Relaxed structures: NaZnSeH

In NaZnSeH, one Zn atom in 8 was replaced by Cu, Cd or Au. All runs used one cell of 32 atoms, in which the atoms and the lattice relaxed.

Cu substituting for Zn in NaZnSeH (R-3m), 1 in 8, spin-polarized, relaxed in r2SCAN:
{"group": "R3m", "cell": {"a": 7.961, "c": 31.608}, "sites": [["Cu", "3a", 0, 0, 0.7457], ["H", "3a", 0, 0, 0.3081], ["H", "3a", 0, 0, 0.6972], ["H", "9b", 0.0047, 0.5023, 0.691], ["H", "9b", 0.014, 0.507, 0.3087], ["Na", "3a", 0, 0, 0.4979], ["Na", "3a", 0, 0, 0.9997], ["Na", "9b", 0.0034, 0.5017, 0.499], ["Na", "9b", 0.1667, 0.3335, 0.3351], ["Se", "3a", 0, 0, 0.1059], ["Se", "3a", 0, 0, 0.8966], ["Se", "9b", 0.0002, 0.5001, 0.8934], ["Se", "9b", 0.1667, 0.3334, 0.4369], ["Zn", "3a", 0, 0, 0.2574], ["Zn", "9b", 0.0019, 0.5009, 0.7418], ["Zn", "9b", 0.0054, 0.5027, 0.2579]]}

Cu substituting for Zn in NaZnSeH (R-3m), 1 in 8, spin-polarized, relaxed in PBEsol:
{"group": "R3m", "cell": {"a": 7.91, "c": 31.488}, "sites": [["Cu", "3a", 0, 0, 0.7451], ["H", "3a", 0, 0, 0.309], ["H", "3a", 0, 0, 0.6958], ["H", "9b", 0.0045, 0.5023, 0.6905], ["H", "9b", 0.0122, 0.5061, 0.3093], ["Na", "3a", 0, 0, 0.4976], ["Na", "3a", 0, 0, 0.9999], ["Na", "9b", 0.0044, 0.5022, 0.4988], ["Na", "9b", 0.1677, 0.3354, 0.3354], ["Se", "3a", 0, 0, 0.1057], ["Se", "3a", 0, 0, 0.8967], ["Se", "9b", 0.0004, 0.5002, 0.8937], ["Se", "9b", 0.1673, 0.3346, 0.4365], ["Zn", "3a", 0, 0, 0.2579], ["Zn", "9b", 0.0012, 0.5006, 0.7417], ["Zn", "9b", 0.005, 0.5025, 0.2582]]}

Cu substituting for Zn in NaZnSeH (R-3m), 1 in 8, spin-polarized, relaxed in r2SCAN+D3(BJ)-ATM:
{"group": "R3m", "cell": {"a": 7.929, "c": 31.177}, "sites": [["Cu", "3a", 0, 0, 0.2547], ["H", "3a", 0, 0, 0.3038], ["H", "3a", 0, 0, 0.6911], ["H", "9b", 0.169, 0.338, 0.6431], ["H", "9b", 0.1737, 0.3473, 0.0238], ["Na", "3a", 0, 0, 0.0003], ["Na", "3a", 0, 0, 0.5021], ["Na", "9b", 0.0001, 0.5001, 0.9983], ["Na", "9b", 0.1686, 0.3373, 0.8343], ["Se", "3a", 0, 0, 0.1034], ["Se", "3a", 0, 0, 0.8939], ["Se", "9b", 0.0003, 0.5001, 0.8964], ["Se", "9b", 0.1668, 0.3336, 0.4401], ["Zn", "3a", 0, 0, 0.7423], ["Zn", "9b", 0.1676, 0.3353, 0.5918], ["Zn", "9b", 0.1694, 0.3388, 0.0751]]}

Cu substituting for Zn in NaZnSeH (R-3m), 1 in 8, spin-polarized, relaxed in HSE06:
{"group": "R3m", "cell": {"a": 7.999, "c": 32.067}, "sites": [["Cu", "3a", 0, 0, 0.2464], ["H", "3a", 0, 0, 0.1986], ["H", "3a", 0, 0, 0.8074], ["H", "9b", 0.0053, 0.5027, 0.1914], ["H", "9b", 0.0158, 0.5079, 0.8082], ["Na", "3a", 0, 0, 0.4995], ["Na", "3a", 0, 0, 0.998], ["Na", "9b", 0.0017, 0.5009, 0.5016], ["Na", "9b", 0.003, 0.5015, 0.9992], ["Se", "3a", 0, 0, 0.3967], ["Se", "3a", 0, 0, 0.6061], ["Se", "9b", 0.0002, 0.5001, 0.3931], ["Se", "9b", 0.0009, 0.5004, 0.6037], ["Zn", "3a", 0, 0, 0.7567], ["Zn", "9b", 0.0025, 0.5013, 0.2422], ["Zn", "9b", 0.006, 0.503, 0.7575]]}

Cd substituting for Zn in NaZnSeH (R-3m), 1 in 8, relaxed in r2SCAN:
{"group": "R3m", "cell": {"a": 7.971, "c": 32.498}, "sites": [["Cd", "3a", 0, 0, 0.2597], ["H", "3a", 0, 0, 0.3143], ["H", "3a", 0, 0, 0.6932], ["H", "9b", 0.0073, 0.5037, 0.3061], ["H", "9b", 0.0125, 0.5063, 0.6933], ["Na", "3a", 0, 0, 0.4972], ["Na", "3a", 0, 0, 0.9974], ["Na", "9b", 0.0036, 0.5018, 0.5001], ["Na", "9b", 0.1696, 0.3392, 0.3362], ["Se", "3a", 0, 0, 0.1079], ["Se", "3a", 0, 0, 0.8953], ["Se", "9b", 0.0003, 0.5001, 0.1046], ["Se", "9b", 0.1725, 0.345, 0.2245], ["Zn", "3a", 0, 0, 0.7428], ["Zn", "9b", 0.0054, 0.5027, 0.2566], ["Zn", "9b", 0.0063, 0.5031, 0.7427]]}

Cd substituting for Zn in NaZnSeH (R-3m), 1 in 8, relaxed in PBEsol:
{"group": "R3m", "cell": {"a": 7.919, "c": 32.42}, "sites": [["Cd", "3a", 0, 0, 0.7403], ["H", "3a", 0, 0, 0.3074], ["H", "3a", 0, 0, 0.6856], ["H", "9b", 0.1697, 0.3395, 0.0265], ["H", "9b", 0.172, 0.3439, 0.6406], ["Na", "3a", 0, 0, 0.0021], ["Na", "3a", 0, 0, 0.5028], ["Na", "9b", 0.0054, 0.5027, 0.9975], ["Na", "9b", 0.1683, 0.3366, 0.8332], ["Se", "3a", 0, 0, 0.1045], ["Se", "3a", 0, 0, 0.8926], ["Se", "9b", 0.0121, 0.506, 0.1084], ["Se", "9b", 0.1667, 0.3335, 0.2289], ["Zn", "3a", 0, 0, 0.2576], ["Zn", "9b", 0.1689, 0.3377, 0.0763], ["Zn", "9b", 0.1694, 0.3387, 0.5909]]}

Cd substituting for Zn in NaZnSeH (R-3m), 1 in 8, relaxed in r2SCAN+D3(BJ)-ATM:
{"group": "R3m", "cell": {"a": 7.938, "c": 32.07}, "sites": [["Cd", "3a", 0, 0, 0.2601], ["H", "3a", 0, 0, 0.3153], ["H", "3a", 0, 0, 0.6925], ["H", "9b", 0.0072, 0.5036, 0.3069], ["H", "9b", 0.0125, 0.5062, 0.6925], ["Na", "3a", 0, 0, 0.4971], ["Na", "3a", 0, 0, 0.9976], ["Na", "9b", 0.0039, 0.502, 0.5], ["Na", "9b", 0.1697, 0.3394, 0.336], ["Se", "3a", 0, 0, 0.1081], ["Se", "3a", 0, 0, 0.8953], ["Se", "9b", 0.0003, 0.5002, 0.1047], ["Se", "9b", 0.1724, 0.3449, 0.2244], ["Zn", "3a", 0, 0, 0.7425], ["Zn", "9b", 0.0053, 0.5026, 0.2569], ["Zn", "9b", 0.0063, 0.5031, 0.7424]]}

Cd substituting for Zn in NaZnSeH (R-3m), 1 in 8, relaxed in HSE06:
{"group": "R3m", "cell": {"a": 8.004, "c": 32.904}, "sites": [["Cd", "3a", 0, 0, 0.7411], ["H", "3a", 0, 0, 0.3064], ["H", "3a", 0, 0, 0.6868], ["H", "9b", 0.17, 0.34, 0.0276], ["H", "9b", 0.1724, 0.3449, 0.6396], ["Na", "3a", 0, 0, 0.0023], ["Na", "3a", 0, 0, 0.5025], ["Na", "9b", 0.0056, 0.5028, 0.9972], ["Na", "9b", 0.1682, 0.3364, 0.8332], ["Se", "3a", 0, 0, 0.105], ["Se", "3a", 0, 0, 0.8921], ["Se", "9b", 0.0112, 0.5056, 0.1089], ["Se", "9b", 0.1668, 0.3336, 0.2285], ["Zn", "3a", 0, 0, 0.2568], ["Zn", "9b", 0.1691, 0.3381, 0.0772], ["Zn", "9b", 0.1695, 0.339, 0.5901]]}

Au substituting for Zn in NaZnSeH (R-3m), 1 in 8, relaxed in r2SCAN (doubtful):
32
Lattice="-8.0317 0 0 4.0158 6.8485 0.0194 4.0158 2.2523 -10.6749" pbc="T T T"
Na -2.014 5.679 -10.617
Se -0.006 4.559 -8.728
Se 4.01 4.559 -8.728
Se 2.002 7.963 -8.664
Se 6.018 7.99 -8.694
Zn -2.014 3.422 -7.769
Zn 2.002 3.438 -7.784
Zn -0.021 6.837 -7.733
Zn 4.025 6.837 -7.733
H -2.014 3.45 -6.168
H 2.002 3.458 -6.177
H -0.077 6.824 -6.123
H 4.081 6.824 -6.123
Na 2.002 1.215 -5.37
Na -2.014 1.186 -5.294
Na 0.067 4.563 -5.327
Na 3.937 4.563 -5.327
H -4.06 2.302 -4.507
H 0.032 2.302 -4.507
H 2.002 5.76 -4.524
H -2.014 4.667 -4.298
Au -2.014 5.825 -3.193
Zn -4.045 2.322 -2.898
Zn 0.017 2.322 -2.898
Zn 2.002 5.752 -2.917
Se -2.014 1.201 -1.976
Se -6.03 1.128 -1.934
Se -4.133 4.573 -1.916
Se 0.105 4.573 -1.916
Na -2.014 3.5 -0.053
Na 0.014 6.849 0.002
Na 3.99 6.849 0.002

Au substituting for Zn in NaZnSeH (R-3m), 1 in 8, relaxed in PBEsol:
32
Lattice="-7.9936 0 0 3.9968 6.8011 0.0163 3.9968 2.2415 -10.625" pbc="T T T"
Na -2.004 5.633 -10.577
Se -0.001 4.537 -8.683
Se 3.986 4.537 -8.683
Se 5.989 7.94 -8.655
Se 1.992 7.923 -8.607
Zn -2.004 3.423 -7.723
Zn 1.992 3.417 -7.735
Zn -0.025 6.801 -7.689
Zn 4.01 6.801 -7.689
H 1.992 3.436 -6.124
H -2.004 3.474 -6.113
H -0.084 6.786 -6.075
H 4.069 6.786 -6.075
Na -2.004 1.202 -5.282
Na 1.992 1.189 -5.321
Na 0.067 4.546 -5.303
Na 3.918 4.546 -5.303
H -4.031 2.285 -4.516
H 0.022 2.285 -4.516
H 1.992 5.749 -4.541
H -2.004 4.521 -4.233
Au -2.004 5.714 -3.147
Zn -4.03 2.301 -2.903
Zn 0.021 2.301 -2.903
Zn 1.992 5.738 -2.932
Se -6.001 1.099 -1.962
Se -2.004 1.207 -1.97
Se -4.129 4.545 -1.93
Se 0.12 4.545 -1.93
Na -2.004 3.495 -0.061
Na -3.982 0.005 -0.023
Na -0.026 0.005 -0.023

Au substituting for Zn in NaZnSeH (R-3m), 1 in 8, relaxed in r2SCAN+D3(BJ)-ATM:
32
Lattice="-7.9996 0 0 3.9998 6.826 0.0181 3.9998 2.2466 -10.5241" pbc="T T T"
Na -2.006 5.661 -10.471
Se -0.005 4.547 -8.608
Se 3.993 4.547 -8.608
Se 5.994 7.966 -8.579
Se 1.994 7.938 -8.54
Zn -2.006 3.416 -7.653
Zn 1.994 3.427 -7.666
Zn -0.025 6.817 -7.613
Zn 4.013 6.817 -7.613
H -2.006 3.446 -6.056
H 1.994 3.446 -6.065
H -0.087 6.803 -6.009
H 4.075 6.803 -6.009
Na 1.994 1.212 -5.289
Na 0.069 4.546 -5.252
Na 3.919 4.546 -5.252
Na -2.006 1.182 -5.224
H -4.037 2.296 -4.47
H 0.025 2.296 -4.47
H 1.994 5.743 -4.487
H -2.006 4.638 -4.258
Au -2.006 5.8 -3.161
Zn -4.026 2.316 -2.866
Zn 0.014 2.316 -2.866
Zn 1.994 5.734 -2.884
Se -6.006 1.128 -1.909
Se -2.006 1.197 -1.941
Se -4.113 4.56 -1.886
Se 0.101 4.56 -1.886
Na -2.006 3.492 -0.052
Na 0.009 6.829 0
Na 3.979 6.829 0

Au substituting for Zn in NaZnSeH (R-3m), 1 in 8, relaxed in HSE06:
32
Lattice="-8.0765 0 0 4.0382 6.8802 0.0189 4.0382 2.264 -10.7997" pbc="T T T"
Na -2.025 5.698 -10.738
Se -0.006 4.582 -8.844
Se 4.032 4.582 -8.844
Se 2.013 7.999 -8.76
Se 6.051 8.034 -8.807
Zn -2.025 3.447 -7.878
Zn 2.013 3.461 -7.89
Zn -0.03 6.868 -7.839
Zn 4.056 6.868 -7.839
H -2.025 3.484 -6.254
H 2.013 3.484 -6.262
H -0.101 6.846 -6.209
H 4.127 6.846 -6.209
Na -2.025 1.22 -5.375
Na 2.013 1.227 -5.423
Na 0.06 4.586 -5.385
Na 3.966 4.586 -5.385
H -4.086 2.312 -4.557
H 0.036 2.312 -4.557
H 2.013 5.833 -4.594
H -2.025 4.583 -4.203
Au -2.025 5.788 -3.149
Zn 2.013 5.826 -2.969
Zn -4.077 2.329 -2.928
Zn 0.027 2.329 -2.928
Se -6.063 1.109 -1.973
Se -2.025 1.233 -1.993
Se -4.192 4.603 -1.955
Se 0.142 4.603 -1.955
Na -2.025 3.534 -0.059
Na 0.017 6.882 -0.005
Na 4.009 6.882 -0.005
